Relaxed structures: Sb4S3Te3

One point defect at a time was put into Sb4S3Te3: Sb vacancy (6-fold site); S interstitial. The perfect cell has 30 atoms. Its lattice was held, and the atoms relaxed.

Sb4S3Te3 (P-1), relaxed in PBEsol:
{"group": "P-1", "cell": {"a": 4.066, "b": 6.886, "c": 10.022, "alpha": 99.45, "beta": 90.0, "gamma": 90.0}, "sites": [["S", "1a", 0, 0, 0], ["S", "2i", 0.0011, 0.2407, 0.6822], ["Sb", "2i", 0.0001, 0.6093, 0.7921], ["Sb", "2i", 0.4977, 0.8939, 0.1789], ["Te", "1e", 0.5, 0.5, 0], ["Te", "2i", 0.4993, 0.7314, 0.6084]]}

A neutral Sb vacancy (6-fold site) in Sb4S3Te3 (P-1), 30-atom cell, relaxed in PBEsol:
29
Lattice="-6.8818 4.0658 -0.2324 6.8818 8.1316 0.2324 1.9788 -4.0658 -9.8251" pbc="T T T"
Te -1.432 -1.971 -9.907
Te -1.424 1.98 -9.909
S 2.1 -0.234 -9.701
S 2.001 8.127 -9.634
Sb 0.817 6.092 -8.312
Sb 0.949 -2.084 -8.144
Sb 0.819 2.012 -8.08
Sb -2.654 -0.008 -7.793
Sb 4.245 -0.068 -7.72
Sb 4.321 4.124 -7.616
S -0.294 3.91 -6.81
S -0.258 0.125 -6.729
S 6.514 4.121 -6.478
Te -3.797 2.052 -6.082
Te 3.056 6.107 -5.859
Te 3.318 2.003 -5.685
Te -1.336 6.124 -4.248
Te -0.994 2.011 -3.917
Te 5.769 6.109 -3.671
S -4.537 4.051 -3.315
S 2.326 8.248 -3.077
S 2.273 3.992 -3.028
Sb -2.28 4.086 -2.304
Sb 4.525 4.077 -1.91
Sb 4.527 8.146 -1.887
Sb 1.113 2.175 -1.765
Sb 1.107 10.019 -1.765
Te 3.294 6.092 0.012
S -0.044 8.358 -0.003

A neutral S interstitial in Sb4S3Te3 (P-1), 30-atom cell, relaxed in PBEsol:
{"group": "P-1", "cell": {"a": 7.996, "b": 10.655, "c": 10.816, "alpha": 100.87, "beta": 108.79, "gamma": 99.7}, "sites": [["S", "1e", 0.5, 0.5, 0], ["S", "1g", 0, 0.5, 0.5], ["S", "2i", 0.1163, 0.3332, 0.2994], ["S", "2i", 0.1878, 0.1782, 0.0061], ["S", "2i", 0.2165, 0.9776, 0.6862], ["S", "2i", 0.4403, 0.6928, 0.318], ["Sb", "2i", 0.0035, 0.0909, 0.1758], ["Sb", "2i", 0.1655, 0.7763, 0.2096], ["Sb", "2i", 0.1697, 0.5623, 0.7951], ["Sb", "2i", 0.3189, 0.4202, 0.1673], ["Sb", "2i", 0.3528, 0.2312, 0.8222], ["Sb", "2i", 0.4991, 0.8921, 0.7924], ["Te", "1c", 0, 0.5, 0], ["Te", "2i", 0.045, 0.2858, 0.6181], ["Te", "2i", 0.3196, 0.0419, 0.3944], ["Te", "2i", 0.3228, 0.8399, 0.9993], ["Te", "2i", 0.3618, 0.6208, 0.6077]]}
